Monoclinic GaPN2O from first principles

GaPN2O was built from GaVN2O (Cm; itself made from Si2N2O by substitution) by replacing V by P.

Structure relaxed by PBEsol in the program VASP. Relaxed separately: the machine-learned potential PET-OMAD-S+D3(BJ).

Computing times, on virtual CPUs of a shared server
Method | k-points | One run
PBEsol (VASP) | 5×5×5 | 2.3 min on 1 CPU
PET-OMAD-S+D3(BJ) | n/a | under 1 s on 1 CPU
One run is the wall time to compute the 10-atom cell from scratch, at fixed geometry with those k-points, plus any analysis of its bands, orbitals and charges, which differs between methods.

The formation energy's elemental references include orthorhombic P.

The crystal is monoclinic (Cm). Its primitive cell in extended XYZ format, in Å:
10
Lattice="2.6713 -4.3966 -0.0309 2.6713 4.3966 -0.0309 -0.0552 0 5.0395" pbc="T T T"
N 1.789 -2.837 2.956
N 3.17 2.33 0.656
N 3.17 -2.33 0.656
N 1.789 2.837 2.956
O 4.351 0 0.785
O 1.735 0 3.859
P 1.77 -2.868 1.389
P 1.77 2.868 1.389
Ga 3.461 2.896 3.824
Ga 3.461 -2.896 3.824

Ga has 3 N at 1.88 to 1.99 and 1 O at 1.77 Å; P has 3 N at 1.57 to 1.67 and 1 O at 1.63 Å.

Property | Method and value
Band gap (eV) | PBEsol gives 3.80
Formation energy (eV/atom) | PBEsol gives −0.955
Volume per atom (Å³) | PBEsol gives 11.84, PET-OMAD-S+D3(BJ) gives 11.70
Bulk modulus (GPa) | PET-OMAD-S+D3(BJ) gives 124

In PBEsol the gap is direct; the valence edge is mainly N p and O p; the conduction edge is mainly P s and P p.

At 0 K, PET-OMAD-S+D3(BJ) finds no imaginary vibration in a supercell of 80 atoms.